Relaxed structures: MoPd4Ag

In MoPd4Ag, every Mo atom was replaced by W or Re. Each began in the structure of MoPd4Ag, and the atoms and the lattice relaxed within its symmetry.

MoPd4Ag (Pmmm), relaxed in BEEF-vdW (VASP):
{"group": "Pmmm", "cell": {"a": 2.806, "b": 4.05, "c": 8.439}, "sites": [["Ag", "1h", 0.5, 0.5, 0.5], ["Mo", "1a", 0, 0, 0], ["Pd", "2q", 0, 0, 0.3207], ["Pd", "2t", 0.5, 0.5, 0.1593]]}

WPd4Ag (Pmmm), relaxed in BEEF-vdW (VASP):
{"group": "Pmmm", "cell": {"a": 2.813, "b": 4.046, "c": 8.427}, "sites": [["Ag", "1h", 0.5, 0.5, 0.5], ["Pd", "2q", 0, 0, 0.32], ["Pd", "2t", 0.5, 0.5, 0.1591], ["W", "1a", 0, 0, 0]]}

RePd4Ag (Pmmm), unstable to distortion according to a learned potential, relaxed in PBEsol (GPAW):
{"group": "Pmmm", "cell": {"a": 2.732, "b": 3.937, "c": 8.223}, "sites": [["Ag", "1h", 0.5, 0.5, 0.5], ["Pd", "2q", 0, 0, 0.3229], ["Pd", "2t", 0.5, 0.5, 0.1588], ["Re", "1a", 0, 0, 0]]}

RePd4Ag (Pmmm), unstable to distortion according to a learned potential, relaxed in BEEF-vdW (VASP):
{"group": "Pmmm", "cell": {"a": 2.782, "b": 4.032, "c": 8.435}, "sites": [["Ag", "1h", 0.5, 0.5, 0.5], ["Pd", "2q", 0, 0, 0.3197], ["Pd", "2t", 0.5, 0.5, 0.1569], ["Re", "1a", 0, 0, 0]]}
